Crystal record: TmNi10Ge2 (P4/nmm)

The starting structure is that of TmNi10Si2 (P4/nmm), with Si replaced by Ge.

VASP relaxed the atoms and the lattice in PBE, with PBE PAW potentials (Ni_pv, Ge_d, Tm_3), a 520 eV cutoff, Gaussian smearing of 0.1 eV and 3×3×6 k-points along the computed cell's own vectors. The spins are collinear and spin–orbit coupling is left out, so no moment has an orbital part. An atom's moment is the part within a sphere round it, so the atoms' moments needn't add up to the cell's.

Computing times, on virtual CPUs of a shared Intel Xeon server
Method | k-points | Work | Runs | Total CPU time
PBE (VASP) | 3×3×6 | 1 cell of 26 atoms, relaxed | 2 | 97 min
A total includes any relaxation, mostly from another method's geometry, and further runs for band edges, spin states, other properties or references, whose cells and meshes can differ.

The 4f electrons of Tm are frozen in the core, as in Tm³⁺, so no computed moment includes theirs. By Hund's rules the free ion has 7 μB, from spin and orbit together, and a crystal's field can lower that. The PBE formation energy is against the pure elements, each relaxed by the same method, and has no fitted corrections. In a test on known compounds, such values lay typically 0.05 eV per atom from measured enthalpies, and over 0.18 in one case of ten. It doesn't show whether the crystal is stable against other compounds.

Net spin moment of the 26-atom cell, without the 4f electrons of Tm: PBE gives 0.00 μB
Formation energy: PBE gives −0.314 eV/atom
Volume: PBE gives 12.33 Å³ per atom

In PBE the state given has no atom with a moment of 0.1 μB or more, and no gap or one of under 0.1 eV. Its spins started with sizes of 1.5 μB on Ni. The crystal was relaxed from a start with parallel spins. No antiparallel start was tried, and one might keep its moments. The relaxation kept the symmetry of the atoms and their starting spins. Any distortions of under 0.02 Å were then averaged out.

The crystal is tetragonal, P4/nmm (No. 129, origin choice 1), with a = 8.220 Å, c = 4.746 Å. These and the sites are of the conventional cell, and the computed one has 26 atoms.

Element | Site | Position | Spin moment in PBE, without the 4f electrons of Tm (μB)
Ni | 4d | 1/4, 1/4, 0 | 0.00
Ni | 8i | 0, 0.1464, 0.2316 | 0.00
Ni | 8i | 0.2784, 0, 0.2622 | 0.00
Ge | 4e | 1/4, 1/4, 1/2 | 0.00
Tm | 2c | 0, 1/2, 0.2190 | 0.00